Relaxed structures: Pt3Ag

One point defect at a time was put into Pt3Ag: Pt-on-Ag antisite; Ag-on-Pt antisite (next to 3 Ag and 9 Pt); O interstitial. The perfect cell has 36 atoms. Its lattice was held, and the atoms relaxed.

Pt3Ag (C2/m), relaxed in r2SCAN:
{"group": "C2/m", "cell": {"a": 4.791, "b": 2.766, "c": 9.584, "beta": 99.59}, "sites": [["Ag", "2d", 0, 0.5, 0.5], ["Pt", "2a", 0, 0, 0], ["Pt", "4i", 0.2488, 0.5, 0.2471]]}

A neutral Pt-on-Ag antisite in Pt3Ag (C2/m), 36-atom cell, relaxed in r2SCAN:
{"group": "C2/m", "cell": {"a": 14.372, "b": 8.298, "c": 9.584, "beta": 99.59}, "sites": [["Ag", "4h", 0, 0.334, 0.5], ["Ag", "4i", 0.1665, 0.5, 0.4985], ["Ag", "8j", 0.1671, 0.1671, 0.5003], ["Pt", "2b", 0, 0.5, 0], ["Pt", "2c", 0, 0, 0.5], ["Pt", "4g", 0, 0.1664, 0], ["Pt", "4i", 0.0829, 0, 0.2505], ["Pt", "4i", 0.0835, 0.5, 0.7518], ["Pt", "4i", 0.1663, 0, 0.0016], ["Pt", "4i", 0.249, 0.5, 0.2442], ["Pt", "8j", 0.0829, 0.1655, 0.7498], ["Pt", "8j", 0.0831, 0.3338, 0.2455], ["Pt", "8j", 0.1661, 0.3324, 0.9973], ["Pt", "8j", 0.2497, 0.1668, 0.2475]]}

A neutral Pt-on-Ag antisite in Pt3Ag (C2/m), 36-atom cell, relaxed in PBEsol (doubtful: it relaxed to a cell whose proportions differ from the given one's by over 8%):
{"group": "C2/m", "cell": {"a": 14.309, "b": 8.261, "c": 9.468, "beta": 99.67}, "sites": [["Ag", "4h", 0, 0.334, 0.5], ["Ag", "4i", 0.1666, 0.5, 0.4991], ["Ag", "8j", 0.1671, 0.167, 0.5003], ["Pt", "2b", 0, 0.5, 0], ["Pt", "2c", 0, 0, 0.5], ["Pt", "4g", 0, 0.1665, 0], ["Pt", "4i", 0.0828, 0, 0.2504], ["Pt", "4i", 0.0836, 0.5, 0.7519], ["Pt", "4i", 0.1664, 0, 0.0013], ["Pt", "4i", 0.2491, 0.5, 0.2451], ["Pt", "8j", 0.0829, 0.1655, 0.75], ["Pt", "8j", 0.0832, 0.3338, 0.246], ["Pt", "8j", 0.1662, 0.3326, 0.9977], ["Pt", "8j", 0.2497, 0.1668, 0.2474]]}

A neutral Ag-on-Pt antisite (next to 3 Ag and 9 Pt) in Pt3Ag (C2/m), 36-atom cell, relaxed in r2SCAN:
36
Lattice="-4.1488 7.1859 0 -8.2975 0 0 1.3829 0.7984 9.4502" pbc="T T T"
Pt -5.531 0.002 0.012
Pt -6.912 2.395 0.012
Pt -4.15 2.394 0.015
Pt -1.384 0.8 2.325
Pt -8.296 3.196 2.324
Pt -2.767 3.193 2.338
Pt -9.677 5.59 2.324
Pt -6.915 5.589 2.313
Pt -4.148 5.588 2.325
Pt -6.911 0.801 2.357
Pt -4.149 0.802 2.36
Pt -5.529 3.192 2.36
Ag -8.299 1.608 4.714
Ag -2.762 1.596 4.741
Ag -9.68 3.992 4.721
Ag -6.916 3.993 4.726
Ag -4.148 3.995 4.741
Ag -11.054 6.38 4.714
Ag -8.297 6.386 4.726
Ag -5.541 6.382 4.702
Ag -5.534 1.596 4.756
Ag -4.15 7.185 7.046
Pt -6.914 2.406 7.128
Pt -4.148 2.396 7.133
Pt -1.388 2.406 7.123
Pt -8.3 4.789 7.119
Pt -5.54 4.782 7.12
Pt -2.759 4.781 7.123
Pt -9.671 7.181 7.128
Pt -6.926 7.183 7.12
Pt -6.913 0.8 9.439
Pt -1.385 0.801 9.436
Pt -0.001 3.19 9.444
Pt -6.911 5.591 9.434
Pt -4.148 5.586 9.436
Pt -1.387 5.59 9.444

A neutral Ag-on-Pt antisite (next to 3 Ag and 9 Pt) in Pt3Ag (C2/m), 36-atom cell, relaxed in PBEsol (doubtful: it relaxed to a cell whose proportions differ from the given one's by over 8%):
36
Lattice="-4.1306 7.1544 0 -8.2611 0 0 1.3769 0.7949 9.3332" pbc="T T T"
Pt -5.507 0.003 0.011
Pt -6.882 2.384 0.011
Pt -4.133 2.384 0.013
Pt -6.881 0.797 2.327
Pt -4.131 0.797 2.329
Pt -1.378 0.796 2.301
Pt -8.26 3.182 2.297
Pt -5.506 3.178 2.329
Pt -2.755 3.179 2.309
Pt -9.635 5.564 2.297
Pt -6.885 5.564 2.29
Pt -4.13 5.563 2.301
Ag -5.515 6.355 4.649
Ag -8.263 1.6 4.658
Ag -5.51 1.589 4.693
Ag -2.75 1.589 4.679
Ag -9.638 3.975 4.662
Ag -6.886 3.976 4.667
Ag -4.129 3.978 4.679
Ag -11.007 6.353 4.658
Ag -8.261 6.358 4.667
Pt -6.883 2.395 7.037
Pt -4.13 2.385 7.039
Pt -1.382 2.395 7.032
Pt -8.263 4.769 7.026
Pt -5.514 4.761 7.03
Pt -2.748 4.761 7.032
Pt -9.628 7.151 7.037
Pt -6.895 7.153 7.03
Ag -4.131 7.154 6.964
Pt -6.883 0.796 9.326
Pt -1.378 0.796 9.323
Pt -0.001 3.176 9.327
Pt -6.881 5.567 9.318
Pt -4.13 5.562 9.323
Pt -1.381 5.566 9.327

A neutral O interstitial in Pt3Ag (C2/m), 36-atom cell, relaxed in r2SCAN:
37
Lattice="-4.1488 7.1859 0 -8.2975 0 0 1.3829 0.7984 9.4502" pbc="T T T"
Pt -6.901 2.403 0.027
Pt -1.395 2.399 0.01
Pt -8.305 4.8 -0.001
Pt -2.77 4.788 0.046
Pt -9.676 7.174 -0.001
Pt -6.939 7.172 0.021
Pt -4.152 7.173 0.01
Pt -4.167 2.4 0.081
Pt -5.537 4.772 0.081
Pt -6.87 0.761 2.247
Pt -1.436 0.768 2.239
Pt -8.308 3.251 2.247
Pt -4.153 0.789 2.386
Pt -5.535 3.192 2.373
Pt -2.771 3.194 2.39
Pt -9.684 5.587 2.37
Pt -6.925 5.59 2.386
Pt -4.151 5.584 2.39
Ag -8.302 1.594 4.297
Ag -5.544 1.589 4.742
Ag -2.766 1.592 4.745
Ag -6.928 3.985 4.742
Ag -5.535 6.39 4.745
Ag -4.154 3.989 4.755
Ag -1.388 3.985 4.755
Ag -8.306 6.382 4.765
Ag -2.774 6.387 4.755
O -0.027 1.581 6.399
Pt -4.156 2.398 7.133
Pt -8.309 4.789 7.139
Pt -5.533 4.783 7.133
Pt -9.688 7.177 7.139
Pt -6.924 7.18 7.135
Pt -6.764 2.482 7.209
Pt -2.78 4.782 7.167
Pt -1.556 2.488 7.251
Pt -4.155 6.99 7.251

A neutral O interstitial in Pt3Ag (C2/m), 36-atom cell, relaxed in PBEsol (doubtful: it relaxed to a cell whose proportions differ from the given one's by over 8%):
37
Lattice="-4.1306 7.1544 0 -8.2611 0 0 1.3769 0.7949 9.3332" pbc="T T T"
Pt -6.867 2.395 0.038
Pt -1.39 2.389 0.004
Pt -2.757 4.767 0.043
Pt -6.908 7.141 0.012
Pt -4.133 7.141 0.004
Pt -4.15 2.39 0.087
Pt -5.513 4.75 0.087
Pt -6.842 0.758 2.226
Pt -1.428 0.766 2.212
Pt -8.272 3.235 2.226
Pt -9.641 5.563 2.338
Pt -4.135 0.785 2.354
Pt -5.512 3.177 2.354
Pt -2.758 3.18 2.358
Pt -6.895 5.566 2.354
Pt -4.132 5.56 2.358
Ag -8.269 1.585 4.257
Ag -5.521 1.583 4.686
Ag -2.755 1.586 4.684
Ag -6.897 3.966 4.686
Ag -4.135 3.972 4.699
Ag -1.382 3.967 4.694
Ag -8.271 6.354 4.702
Ag -5.511 6.361 4.684
Ag -2.763 6.358 4.694
O -0.021 1.578 6.328
Pt -4.138 2.387 7.049
Pt -8.273 4.767 7.048
Pt -5.509 4.762 7.049
Pt -9.646 7.146 7.048
Pt -6.891 7.15 7.039
Pt -6.731 2.473 7.121
Pt -1.553 2.479 7.148
Pt -2.768 4.761 7.08
Pt -4.137 6.955 7.148
Pt -6.892 5.575 9.331
Pt -8.256 7.937 9.331
